Relaxed structures: Ce2Ru2Al

The outermost plane of Ce on both faces of a (010) film of Ce2Ru2Al was replaced by La, Er or Lu. The film has 20 atoms in its cell. They relaxed, at the in-plane lattice that an earlier step gave it.

A (010) film of Ce2Ru2Al, about 10 Å thick, relaxed in PBEsol (VASP):
20
Lattice="6.78 0 0 0 5.8294 0 0 0 21.0728" pbc="T T F"
Ce 0.222 0 6.37
Ce 3.168 2.915 6.37
Ru 5.085 1.457 7.081
Ru 5.085 4.372 7.081
Al 3.217 0 7.962
Al 0.173 2.915 7.962
Ru 1.695 1.457 9.305
Ru 1.695 4.372 9.305
Ce 6.212 0 9.602
Ce 3.958 2.915 9.602
Ce 2.822 0 11.471
Ce 0.568 2.915 11.471
Ru 5.085 1.457 11.767
Ru 5.085 4.372 11.767
Al 6.607 0 13.111
Al 3.563 2.915 13.111
Ru 1.695 1.457 13.992
Ru 1.695 4.372 13.992
Ce 3.612 0 14.702
Ce 6.558 2.915 14.702

A (010) film of Ce2Ru2Al, about 10 Å thick, relaxed in LDA (our DFT code):
20
Lattice="6.78 0 0 0 5.8294 0 0 0 21.0728" pbc="T T F"
Ce 0.206 0 6.465
Ce 3.184 2.915 6.465
Ru 5.085 1.457 7.169
Ru 5.085 4.372 7.169
Al 3.218 0 8.009
Al 0.172 2.915 8.009
Ru 1.695 1.457 9.326
Ru 1.695 4.372 9.326
Ce 6.211 0 9.629
Ce 3.959 2.915 9.629
Ce 2.821 0 11.444
Ce 0.569 2.915 11.444
Ru 5.085 1.457 11.746
Ru 5.085 4.372 11.746
Al 6.608 0 13.064
Al 3.562 2.915 13.064
Ru 1.695 1.457 13.904
Ru 1.695 4.372 13.904
Ce 3.596 0 14.608
Ce 6.574 2.915 14.608

A (010) film of Ce2Ru2Al, about 10 Å thick, relaxed in r2SCAN (our DFT code):
20
Lattice="6.78 0 0 0 5.8294 0 0 0 21.0728" pbc="T T F"
Ce 0.141 0 6.149
Ce 3.249 2.915 6.149
Ru 5.085 1.457 6.955
Ru 5.085 4.372 6.955
Al 3.184 0 7.856
Al 0.206 2.915 7.856
Ru 1.695 1.457 9.252
Ru 1.695 4.372 9.252
Ce 6.28 0 9.556
Ce 3.89 2.915 9.556
Ce 2.89 0 11.516
Ce 0.5 2.915 11.516
Ru 5.085 1.457 11.821
Ru 5.085 4.372 11.821
Al 6.574 0 13.217
Al 3.596 2.915 13.217
Ru 1.695 1.457 14.118
Ru 1.695 4.372 14.118
Ce 3.531 0 14.924
Ce 6.639 2.915 14.924

A (010) film of Ce2Ru2Al, about 10 Å thick, with La for the outermost Ce, relaxed in PBEsol (VASP):
20
Lattice="6.78 0 0 0 5.8294 0 0 0 21.3433" pbc="T T F"
La 0.189 0 6.303
La 3.201 2.915 6.303
Ru 5.085 1.457 7.355
Ru 5.085 4.372 7.355
Al 3.226 0 8.155
Al 0.164 2.915 8.155
Ru 1.695 1.457 9.455
Ru 1.695 4.372 9.455
Ce 6.215 0 9.718
Ce 3.955 2.915 9.718
Ce 2.825 0 11.625
Ce 0.565 2.915 11.625
Ru 5.085 1.457 11.888
Ru 5.085 4.372 11.888
Al 6.616 0 13.188
Al 3.554 2.915 13.188
Ru 1.695 1.457 13.989
Ru 1.695 4.372 13.989
La 3.579 0 15.04
La 6.591 2.915 15.04

A (010) film of Ce2Ru2Al, about 10 Å thick, with La for the outermost Ce, relaxed in LDA (our DFT code):
20
Lattice="6.78 0 0 0 5.8294 0 0 0 21.3433" pbc="T T F"
La 0.169 0 6.38
La 3.221 2.915 6.38
Ru 5.085 1.457 7.44
Ru 5.085 4.372 7.44
Al 3.222 0 8.19
Al 0.168 2.915 8.19
Ru 1.695 1.457 9.47
Ru 1.695 4.372 9.47
Ce 6.211 0 9.75
Ce 3.958 2.915 9.75
Ce 2.821 0 11.593
Ce 0.568 2.915 11.593
Ru 5.085 1.457 11.873
Ru 5.085 4.372 11.873
Al 6.612 0 13.153
Al 3.558 2.915 13.153
Ru 1.695 1.457 13.903
Ru 1.695 4.372 13.903
La 3.559 0 14.963
La 6.611 2.915 14.963

A (010) film of Ce2Ru2Al, about 10 Å thick, with La for the outermost Ce, relaxed in r2SCAN (our DFT code):
20
Lattice="6.78 0 0 0 5.8294 0 0 0 21.3433" pbc="T T F"
La 0.099 0 6.102
La 3.291 2.915 6.102
Ru 5.085 1.457 7.246
Ru 5.085 4.372 7.246
Al 3.215 0 8.083
Al 0.175 2.915 8.083
Ru 1.695 1.457 9.416
Ru 1.695 4.372 9.416
Ce 6.273 0 9.671
Ce 3.897 2.915 9.671
Ce 2.883 0 11.673
Ce 0.507 2.915 11.673
Ru 5.085 1.457 11.927
Ru 5.085 4.372 11.927
Al 6.605 0 13.26
Al 3.565 2.915 13.26
Ru 1.695 1.457 14.097
Ru 1.695 4.372 14.097
La 3.489 0 15.241
La 6.681 2.915 15.241

A (010) film of Ce2Ru2Al, about 10 Å thick, with Lu for the outermost Ce, relaxed in PBEsol (VASP) (doubtful: the cells may differ in a second way, such as a distortion that only some of them made, so their differences needn't come from the stated change):
20
Lattice="6.78 0 0 0 5.8294 0 0 0 21.3433" pbc="T T F"
Lu 0.037 0 7.001
Lu 3.353 2.915 7.001
Al 3.332 0 7.506
Al 0.058 2.915 7.506
Ru 5.085 1.457 8.603
Ru 5.085 4.372 8.603
Ru 1.695 1.457 8.75
Ru 1.695 4.372 8.75
Ce 6.192 0 10.548
Ce 3.978 2.915 10.548
Ce 2.802 0 10.796
Ce 0.588 2.915 10.796
Ru 5.085 1.457 12.593
Ru 5.085 4.372 12.593
Ru 1.695 1.457 12.74
Ru 1.695 4.372 12.74
Al 6.722 0 13.837
Al 3.448 2.915 13.837
Lu 3.427 0 14.342
Lu 6.743 2.915 14.342

A (010) film of Ce2Ru2Al, about 10 Å thick, with Lu for the outermost Ce, relaxed in LDA (our DFT code) (doubtful: the cells may differ in a second way, such as a distortion that only some of them made, so their differences needn't come from the stated change):
20
Lattice="6.78 0 0 0 5.8294 0 0 0 21.3433" pbc="T T F"
Lu 0.057 0 7.082
Lu 3.333 2.915 7.082
Al 3.328 0 7.569
Al 0.062 2.915 7.569
Ru 5.085 1.457 8.608
Ru 5.085 4.372 8.608
Ru 1.695 1.457 8.786
Ru 1.695 4.372 8.786
Ce 6.182 0 10.531
Ce 3.988 2.915 10.531
Ce 2.792 0 10.813
Ce 0.598 2.915 10.813
Ru 5.085 1.457 12.557
Ru 5.085 4.372 12.557
Ru 1.695 1.457 12.735
Ru 1.695 4.372 12.735
Al 6.718 0 13.774
Al 3.452 2.915 13.774
Lu 3.447 0 14.261
Lu 6.723 2.915 14.261

A (010) film of Ce2Ru2Al, about 10 Å thick, with Lu for the outermost Ce, relaxed in r2SCAN (our DFT code) (doubtful: the cells may differ in a second way, such as a distortion that only some of them made, so their differences needn't come from the stated change):
20
Lattice="6.78 0 0 0 5.8294 0 0 0 21.3433" pbc="T T F"
Lu 0.043 0 6.95
Lu 3.347 2.915 6.95
Al 3.332 0 7.48
Al 0.058 2.915 7.48
Ru 5.085 1.457 8.575
Ru 5.085 4.372 8.575
Ru 1.695 1.457 8.715
Ru 1.695 4.372 8.715
Ce 6.186 0 10.529
Ce 3.984 2.915 10.529
Ce 2.796 0 10.814
Ce 0.594 2.915 10.814
Ru 5.085 1.457 12.628
Ru 5.085 4.372 12.628
Ru 1.695 1.457 12.768
Ru 1.695 4.372 12.768
Al 6.722 0 13.863
Al 3.448 2.915 13.863
Lu 3.433 0 14.393
Lu 6.737 2.915 14.393
